Cu2AuBi (F-43m)

Cu2AuBi was modelled from Cu2NiSn (F-43m; itself made from Cu3Sn by substitution) by replacing Ni by Au, then replacing Sn by Bi.

How was it computed?
VASP relaxed the cell in PBEsol, with PBE PAW potentials (Cu, Au, Bi_d), a 500 eV cutoff, Gaussian smearing of 0.1 eV. A copy was also relaxed with the machine-learned potential PET-MAD-S 1.6, SCAN (GPAW) and PBE (Quantum ESPRESSO).

Computing times, on virtual CPUs of a shared server
Method | k-points | One run
PBEsol (VASP) | 9×9×9 | not given
PBE (Quantum ESPRESSO) | 9×9×9 | 2.4 min on 2 CPUs
SCAN (GPAW) | 9×9×9 | not given
PET-MAD-S 1.6 | n/a | under 1 s on 1 CPU
One run is the wall time to compute the 4-atom cell from scratch, at fixed geometry with those k-points, plus any analysis of its bands, orbitals and charges, which differs between methods.

A machine-learned potential finds that this structure, once disturbed, distorts and gains at least 204 meV per atom. The density of states is a broadened average over interpolated bands, and can be 20% or more from the value at the Fermi level itself. The Fermi velocity is from interpolated bands, which at times puts it 10 to 20% too low.

Where are the atoms?
The crystal is cubic (F-43m). Its primitive cell in extended XYZ format, in Å:
4
Lattice="0 3.2694 3.2694 3.2694 0 3.2694 3.2694 3.2694 0" pbc="T T T"
Au 1.635 1.635 1.635
Cu 3.269 3.269 3.269
Cu 4.904 4.904 4.904
Bi 0 0 0

What does the calculation predict?
Formation energy (eV/atom): PBEsol gives 0.293, PET-MAD-S 1.6 gives 0.309
Volume per atom (Å³): PBEsol gives 17.47, PET-MAD-S 1.6 gives 17.92, SCAN gives 17.54, PBE gives 18.46
Density of states at E_F (states/eV per atom): PBEsol gives 0.47, SCAN gives 0.46, PBE gives 0.47
Highest phonon at Γ (cm⁻¹): PBEsol gives 100, PET-MAD-S 1.6 gives 97
Mean Fermi velocity (10⁵ m/s): PBEsol gives 7.3, SCAN gives 6.4, PBE gives 7.5

It has no band gap in PBEsol.

What is known of its stability?
At 0 K, PBEsol finds no imaginary vibration at the zone centre, though PET-MAD-S 1.6 finds it unstable against strain. In PBEsol it is unstable against its elements.